Relaxed structures: Ca2Pt3NiGe4

In Ca2Pt3NiGe4, one Ge atom in 12 (site 2 of 3) was replaced by Sn or Pb. All runs used one cell of 30 atoms, in which the atoms and the lattice relaxed.

Ca2Pt3NiGe4 (C222), relaxed in r2SCAN:
{"group": "C222", "cell": {"a": 5.983, "b": 5.992, "c": 10.178}, "sites": [["Ca", "4k", 0.25, 0.25, 0.2471], ["Ge", "2c", 0, 0.5, 0.5], ["Ge", "2d", 0, 0, 0.5], ["Ge", "4k", 0.25, 0.25, 0.8761], ["Ni", "2a", 0, 0, 0], ["Pt", "2b", 0, 0.5, 0], ["Pt", "4k", 0.25, 0.25, 0.6324]]}

Ca2Pt3NiGe4 (C222), relaxed in PBEsol:
{"group": "C222", "cell": {"a": 5.936, "b": 5.945, "c": 10.195}, "sites": [["Ca", "4k", 0.25, 0.25, 0.2463], ["Ge", "2c", 0, 0.5, 0.5], ["Ge", "2d", 0, 0, 0.5], ["Ge", "4k", 0.25, 0.25, 0.8756], ["Ni", "2a", 0, 0, 0], ["Pt", "2b", 0, 0.5, 0], ["Pt", "4k", 0.25, 0.25, 0.6342]]}

Sn substituting for Ge (site 2 of 3) in Ca2Pt3NiGe4 (C222), 1 in 12, relaxed in r2SCAN:
{"group": "C222", "cell": {"a": 6.006, "b": 18.009, "c": 10.263}, "sites": [["Ca", "4k", 0.25, 0.25, 0.246], ["Ca", "8l", 0.2499, 0.084, 0.7583], ["Ge", "2c", 0, 0.5, 0.5], ["Ge", "4h", 0, 0.1667, 0.5], ["Ge", "4h", 0, 0.332, 0.5], ["Ge", "4k", 0.25, 0.25, 0.8749], ["Ge", "8l", 0.2484, 0.0838, 0.1206], ["Ni", "2a", 0, 0, 0], ["Ni", "4g", 0, 0.3329, 0], ["Pt", "2b", 0, 0.5, 0], ["Pt", "4g", 0, 0.1687, 0], ["Pt", "4k", 0.25, 0.25, 0.6326], ["Pt", "8l", 0.2375, 0.413, 0.361], ["Sn", "2d", 0, 0, 0.5]]}

Sn substituting for Ge (site 2 of 3) in Ca2Pt3NiGe4 (C222), 1 in 12, relaxed in PBEsol:
{"group": "C222", "cell": {"a": 5.961, "b": 17.871, "c": 10.273}, "sites": [["Ca", "4k", 0.25, 0.25, 0.2449], ["Ca", "8l", 0.2494, 0.0839, 0.7589], ["Ge", "2c", 0, 0.5, 0.5], ["Ge", "4h", 0, 0.1668, 0.5], ["Ge", "4h", 0, 0.3318, 0.5], ["Ge", "4k", 0.25, 0.25, 0.8746], ["Ge", "8l", 0.2484, 0.0837, 0.1212], ["Ni", "2a", 0, 0, 0], ["Ni", "4g", 0, 0.3329, 0], ["Pt", "2b", 0, 0.5, 0], ["Pt", "4g", 0, 0.1685, 0], ["Pt", "4k", 0.25, 0.25, 0.6346], ["Pt", "8l", 0.2372, 0.4129, 0.3597], ["Sn", "2d", 0, 0, 0.5]]}

Pb substituting for Ge (site 2 of 3) in Ca2Pt3NiGe4 (C222), 1 in 12, relaxed in r2SCAN:
{"group": "C222", "cell": {"a": 6.017, "b": 18.064, "c": 10.302}, "sites": [["Ca", "4k", 0.25, 0.25, 0.2429], ["Ca", "8l", 0.2489, 0.0841, 0.759], ["Ge", "2c", 0, 0.5, 0.5], ["Ge", "4h", 0, 0.1682, 0.5], ["Ge", "4h", 0, 0.3298, 0.5], ["Ge", "4k", 0.25, 0.25, 0.8774], ["Ge", "8l", 0.2469, 0.0831, 0.12], ["Ni", "2a", 0, 0, 0], ["Ni", "4g", 0, 0.3348, 0], ["Pb", "2d", 0, 0, 0.5], ["Pt", "2b", 0, 0.5, 0], ["Pt", "4g", 0, 0.1686, 0], ["Pt", "4k", 0.25, 0.25, 0.6365], ["Pt", "8l", 0.2287, 0.4096, 0.3578]]}

Pb substituting for Ge (site 2 of 3) in Ca2Pt3NiGe4 (C222), 1 in 12, relaxed in PBEsol:
{"group": "C222", "cell": {"a": 5.968, "b": 17.918, "c": 10.317}, "sites": [["Ca", "4k", 0.25, 0.25, 0.2421], ["Ca", "8l", 0.2484, 0.084, 0.76], ["Ge", "2c", 0, 0.5, 0.5], ["Ge", "4h", 0, 0.168, 0.5], ["Ge", "4h", 0, 0.3299, 0.5], ["Ge", "4k", 0.25, 0.25, 0.8765], ["Ge", "8l", 0.2471, 0.0831, 0.1205], ["Ni", "2a", 0, 0, 0], ["Ni", "4g", 0, 0.3343, 0], ["Pb", "2d", 0, 0, 0.5], ["Pt", "2b", 0, 0.5, 0], ["Pt", "4g", 0, 0.1685, 0], ["Pt", "4k", 0.25, 0.25, 0.6377], ["Pt", "8l", 0.2286, 0.4097, 0.3565]]}
